TiMnSn2O8 (Immm)

This crystal was modelled from VSnO4 (Cmmm) by replacing 50% of the V by Ti in an ordered pattern, then replacing V by Mn.

Structure relaxed by r2SCAN in our DFT code. Also run on that structure: the hybrid HSE06 (VASP). Relaxed separately: PBEsol (our DFT code).

Computing times, on virtual CPUs of a shared Intel Xeon server
Method | k-points | One run
r2SCAN (our DFT code) | 7×7×7 | 2.1 min on 2 CPUs
PBEsol (our DFT code) | 7×7×7 | 2.4 min on 1 CPU
r2SCAN+rVV10 (VASP) | 7×7×7 | not given
MS-B86bl (VASP) | 7×7×7 | not given
HSE06 (VASP) | 3×3×3 | not given
HSE03 (VASP) | 3×3×3 | not given
PBEsol+DMFT (w2dynamics) | 8×8×8 | not given
One run is the wall time to compute the 12-atom cell from scratch, at fixed geometry with those k-points, plus any analysis of its bands, orbitals and charges, which differs between methods. Semilocal runs correct the energies, forces and stresses of HSE06 (VASP) and HSE03 (VASP) for a coarse k-mesh, and a single run's time leaves them out. DMFT's k-points and times are for primitive cells, which can have fewer atoms, and one run covers its bands and all the iterations of its loop.

The formation energy's elemental references include antiferromagnetic fcc Mn. The HSE06 k-mesh is coarse, which can put its gap about 0.05 eV off. Bulk TiMnSn2O8 was computed with parallel spins. At its relaxed geometry under PBEsol, the lower of two antiparallel starts ends within 15 meV per magnetic atom, so the true order is left open.

The crystal is orthorhombic (Immm). Its primitive cell in POSCAR format:
TiMnSn2O8
1.0
3.2626 -3.2897 3.064
3.2626 3.2897 3.064
-3.2626 3.2897 3.064
O Ti Mn Sn
8 1 1 2
Direct
0.25 0.2041 0.0459
0.75 0.2058 0.5442
0.25 0.7959 0.4541
0.75 0.7942 0.9558
0.1782 0.3157 0.494
0.6903 0.3157 0.006
0.8097 0.6843 0.494
0.3218 0.6843 0.006
0.25 0.5 0.75
0.75 0.5 0.25
0.0013 0 0.0013
0.4987 0 0.4987

Ti has 6 O at 1.93 to 1.98 Å; Mn has 6 O at 1.92 Å; Sn has 6 O at 2.02 to 2.08 Å.

Property | r2SCAN | HSE06 | PBEsol
Band gap (eV) | 0.90 | 1.72 | 0.53
Formation energy (eV/atom) | −2.221 | n/a | −2.031
Spin moment per atom (μB) | 0.25 | 0.25 | 0.25
Volume per atom (Å³) | 10.96 | n/a | 10.96
Bulk modulus (GPa) | n/a | n/a | 212
Harmonic-mean electron mass (m_e) | 0.427 | n/a | 0.417

In r2SCAN the conduction edge is mainly Mn d. Dynamical mean-field theory (PBEsol+DMFT in w2dynamics; U = 6.8 eV and J = 0.76 eV on Mn d; a static U of 8 eV on O p) describes the paramagnet at 600 K. Such results depend on U and J, and a gap is typically 0.6 eV off. The paramagnet is an insulator, whose states are 58% Mn d just below the gap and 66% just above. It has a gap of about 2.0 eV and unscreened d moments of up to 3.0 μB.

At 0 K, r2SCAN finds no imaginary vibration at the zone centre.